Relaxed structures: Fe2CoNi3

One point defect at a time was put into Fe2CoNi3: Co vacancy; Co-on-Ni antisite (next to 2 Co, 6 Fe and 4 Ni); C interstitial. The perfect cell has 36 atoms. Its lattice was held, and the atoms relaxed.

Fe2CoNi3 (Cmmm), spin-polarized, relaxed in PBEsol:
{"group": "Cmmm", "cell": {"a": 3.465, "b": 10.447, "c": 3.539}, "sites": [["Co", "2a", 0, 0, 0], ["Fe", "4i", 0, 0.3363, 0], ["Ni", "2c", 0, 0.5, 0.5], ["Ni", "4j", 0, 0.1658, 0.5]]}

Fe2CoNi3 (Cmmm), spin-polarized, relaxed in r2SCAN+rVV10:
{"group": "Cmmm", "cell": {"a": 3.489, "b": 10.581, "c": 3.542}, "sites": [["Co", "2a", 0, 0, 0], ["Fe", "4i", 0, 0.3382, 0], ["Ni", "2c", 0, 0.5, 0.5], ["Ni", "4j", 0, 0.166, 0.5]]}

A neutral Co vacancy in Fe2CoNi3 (Cmmm), 36-atom cell, spin-polarized, relaxed in r2SCAN:
{"group": "Cmmm", "cell": {"a": 10.502, "b": 10.623, "c": 7.106}, "sites": [["Co", "2d", 0, 0, 0.5], ["Co", "4g", 0.168, 0.5, 0], ["Co", "4h", 0.1663, 0.5, 0.5], ["Fe", "4i", 0, 0.3386, 0], ["Fe", "4j", 0, 0.337, 0.5], ["Fe", "8p", 0.1622, 0.1558, 0], ["Fe", "8q", 0.1674, 0.162, 0.5], ["Ni", "4l", 0, 0.5, 0.2499], ["Ni", "8n", 0, 0.1659, 0.2497], ["Ni", "8o", 0.1666, 0, 0.2517], ["Ni", "16r", 0.1673, 0.3333, 0.247]]}

A neutral Co vacancy in Fe2CoNi3 (Cmmm), 36-atom cell, spin-polarized, relaxed in PBEsol:
{"group": "Cmmm", "cell": {"a": 10.394, "b": 10.447, "c": 7.079}, "sites": [["Co", "2d", 0, 0, 0.5], ["Co", "4g", 0.1686, 0.5, 0], ["Co", "4h", 0.1667, 0.5, 0.5], ["Fe", "4i", 0, 0.335, 0], ["Fe", "4j", 0, 0.3356, 0.5], ["Fe", "8p", 0.1623, 0.159, 0], ["Fe", "8q", 0.1674, 0.1639, 0.5], ["Ni", "4l", 0, 0.5, 0.2485], ["Ni", "8n", 0, 0.1655, 0.2511], ["Ni", "8o", 0.1659, 0, 0.2513], ["Ni", "16r", 0.1672, 0.3336, 0.2479]]}

A neutral Co vacancy in Fe2CoNi3 (Cmmm), 36-atom cell, spin-polarized, relaxed in r2SCAN+rVV10:
{"group": "Cmmm", "cell": {"a": 10.466, "b": 10.581, "c": 7.084}, "sites": [["Co", "2d", 0, 0, 0.5], ["Co", "4g", 0.1679, 0.5, 0], ["Co", "4h", 0.1663, 0.5, 0.5], ["Fe", "4i", 0, 0.3384, 0], ["Fe", "4j", 0, 0.3369, 0.5], ["Fe", "8p", 0.162, 0.1559, 0], ["Fe", "8q", 0.1674, 0.1622, 0.5], ["Ni", "4l", 0, 0.5, 0.2499], ["Ni", "8n", 0, 0.1657, 0.2497], ["Ni", "8o", 0.1665, 0, 0.2516], ["Ni", "16r", 0.1673, 0.3333, 0.2469]]}

A neutral Co-on-Ni antisite (next to 2 Co, 6 Fe and 4 Ni) in Fe2CoNi3 (Cmmm), 36-atom cell, spin-polarized, relaxed in r2SCAN:
{"group": "Amm2", "cell": {"a": 7.106, "b": 10.502, "c": 10.623}, "sites": [["Co", "2b", 0.5, 0, 0.1696], ["Co", "4c", 0.2511, 0, 0.3336], ["Co", "8f", 0.2496, 0.1664, 0.8331], ["Fe", "4c", 0.2493, 0, 0.6711], ["Fe", "4c", 0.2514, 0, 0.9949], ["Fe", "8f", 0.2498, 0.1677, 0.4948], ["Fe", "8f", 0.2521, 0.1653, 0.1722], ["Ni", "2a", 0, 0, 0.1684], ["Ni", "2a", 0, 0, 0.4987], ["Ni", "2a", 0, 0, 0.833], ["Ni", "2b", 0.5, 0, 0.4987], ["Ni", "2b", 0.5, 0, 0.8323], ["Ni", "4d", 0, 0.1657, 0.9997], ["Ni", "4d", 0, 0.1673, 0.6669], ["Ni", "4d", 0, 0.1673, 0.3335], ["Ni", "4e", 0.5, 0.1666, 0.998], ["Ni", "4e", 0.5, 0.1667, 0.6667], ["Ni", "4e", 0.5, 0.169, 0.3348]]}

A neutral Co-on-Ni antisite (next to 2 Co, 6 Fe and 4 Ni) in Fe2CoNi3 (Cmmm), 36-atom cell, spin-polarized, relaxed in PBEsol:
{"group": "Amm2", "cell": {"a": 7.079, "b": 10.394, "c": 10.447}, "sites": [["Co", "2b", 0.5, 0, 0.169], ["Co", "4c", 0.2509, 0, 0.3332], ["Co", "8f", 0.25, 0.1668, 0.8332], ["Fe", "4c", 0.2494, 0, 0.6694], ["Fe", "4c", 0.2509, 0, 0.9971], ["Fe", "8f", 0.25, 0.1671, 0.497], ["Fe", "8f", 0.2513, 0.1655, 0.1698], ["Ni", "2a", 0, 0, 0.1679], ["Ni", "2a", 0, 0, 0.4991], ["Ni", "2a", 0, 0, 0.8332], ["Ni", "2b", 0.5, 0, 0.4993], ["Ni", "2b", 0.5, 0, 0.8328], ["Ni", "4d", 0, 0.1662, 0.9992], ["Ni", "4d", 0, 0.1667, 0.3335], ["Ni", "4d", 0, 0.1672, 0.6673], ["Ni", "4e", 0.5, 0.1665, 0.9984], ["Ni", "4e", 0.5, 0.1668, 0.6671], ["Ni", "4e", 0.5, 0.1677, 0.3341]]}

A neutral Co-on-Ni antisite (next to 2 Co, 6 Fe and 4 Ni) in Fe2CoNi3 (Cmmm), 36-atom cell, spin-polarized, relaxed in r2SCAN+rVV10:
{"group": "Amm2", "cell": {"a": 7.084, "b": 10.466, "c": 10.581}, "sites": [["Co", "2b", 0.5, 0, 0.1696], ["Co", "4c", 0.2511, 0, 0.3337], ["Co", "8f", 0.2496, 0.1664, 0.8331], ["Fe", "4c", 0.2493, 0, 0.671], ["Fe", "4c", 0.2514, 0, 0.9951], ["Fe", "8f", 0.2498, 0.1677, 0.495], ["Fe", "8f", 0.2521, 0.1654, 0.1721], ["Ni", "2a", 0, 0, 0.1684], ["Ni", "2a", 0, 0, 0.4987], ["Ni", "2a", 0, 0, 0.833], ["Ni", "2b", 0.5, 0, 0.4987], ["Ni", "2b", 0.5, 0, 0.8323], ["Ni", "4d", 0, 0.1657, 0.9996], ["Ni", "4d", 0, 0.1672, 0.3335], ["Ni", "4d", 0, 0.1673, 0.6669], ["Ni", "4e", 0.5, 0.1666, 0.998], ["Ni", "4e", 0.5, 0.1667, 0.6667], ["Ni", "4e", 0.5, 0.169, 0.3348]]}

A neutral C interstitial in Fe2CoNi3 (Cmmm), 36-atom cell, spin-polarized, relaxed in r2SCAN:
{"group": "Amm2", "cell": {"a": 7.106, "b": 10.502, "c": 10.623}, "sites": [["C", "2a", 0, 0, 0.8313], ["Co", "2a", 0, 0, 0.6571], ["Co", "2b", 0.5, 0, 0.6661], ["Co", "4d", 0, 0.1658, 0.1665], ["Co", "4e", 0.5, 0.1658, 0.1666], ["Fe", "2a", 0, 0, 0.0101], ["Fe", "2a", 0, 0, 0.3277], ["Fe", "2b", 0.5, 0, 0.0058], ["Fe", "2b", 0.5, 0, 0.3281], ["Fe", "4d", 0, 0.1662, 0.5053], ["Fe", "4d", 0, 0.1787, 0.831], ["Fe", "4e", 0.5, 0.1654, 0.5054], ["Fe", "4e", 0.5, 0.1702, 0.8284], ["Ni", "4c", 0.2502, 0, 0.501], ["Ni", "4c", 0.2507, 0, 0.1663], ["Ni", "4c", 0.2635, 0, 0.8333], ["Ni", "8f", 0.2517, 0.1684, 0.6665], ["Ni", "8f", 0.2519, 0.1647, 0.3328], ["Ni", "8f", 0.2521, 0.1679, 0.0009]]}

A neutral C interstitial in Fe2CoNi3 (Cmmm), 36-atom cell, spin-polarized, relaxed in PBEsol:
{"group": "Amm2", "cell": {"a": 7.079, "b": 10.394, "c": 10.447}, "sites": [["C", "2a", 0, 0, 0.8318], ["Co", "2a", 0, 0, 0.6576], ["Co", "2b", 0.5, 0, 0.6655], ["Co", "4d", 0, 0.167, 0.1661], ["Co", "4e", 0.5, 0.1659, 0.1667], ["Fe", "2a", 0, 0, 0.0099], ["Fe", "2a", 0, 0, 0.33], ["Fe", "2b", 0.5, 0, 0.0042], ["Fe", "2b", 0.5, 0, 0.3304], ["Fe", "4d", 0, 0.167, 0.5032], ["Fe", "4d", 0, 0.1774, 0.8332], ["Fe", "4e", 0.5, 0.166, 0.503], ["Fe", "4e", 0.5, 0.1697, 0.8304], ["Ni", "4c", 0.2502, 0, 0.1667], ["Ni", "4c", 0.2503, 0, 0.5008], ["Ni", "4c", 0.2636, 0, 0.8327], ["Ni", "8f", 0.2508, 0.1655, 0.3327], ["Ni", "8f", 0.2518, 0.1679, 0.0014], ["Ni", "8f", 0.2523, 0.1684, 0.6658]]}

A neutral C interstitial in Fe2CoNi3 (Cmmm), 36-atom cell, spin-polarized, relaxed in r2SCAN+rVV10:
{"group": "Amm2", "cell": {"a": 7.084, "b": 10.466, "c": 10.581}, "sites": [["C", "2a", 0, 0, 0.8312], ["Co", "2a", 0, 0, 0.657], ["Co", "2b", 0.5, 0, 0.666], ["Co", "4d", 0, 0.1659, 0.1664], ["Co", "4e", 0.5, 0.1658, 0.1666], ["Fe", "2a", 0, 0, 0.0102], ["Fe", "2a", 0, 0, 0.3279], ["Fe", "2b", 0.5, 0, 0.0057], ["Fe", "2b", 0.5, 0, 0.3283], ["Fe", "4d", 0, 0.1663, 0.5052], ["Fe", "4d", 0, 0.1788, 0.8311], ["Fe", "4e", 0.5, 0.1654, 0.5052], ["Fe", "4e", 0.5, 0.1702, 0.8286], ["Ni", "4c", 0.2501, 0, 0.501], ["Ni", "4c", 0.2507, 0, 0.1664], ["Ni", "4c", 0.2637, 0, 0.8333], ["Ni", "8f", 0.2516, 0.1684, 0.6665], ["Ni", "8f", 0.2518, 0.1647, 0.3328], ["Ni", "8f", 0.252, 0.1679, 0.0009]]}
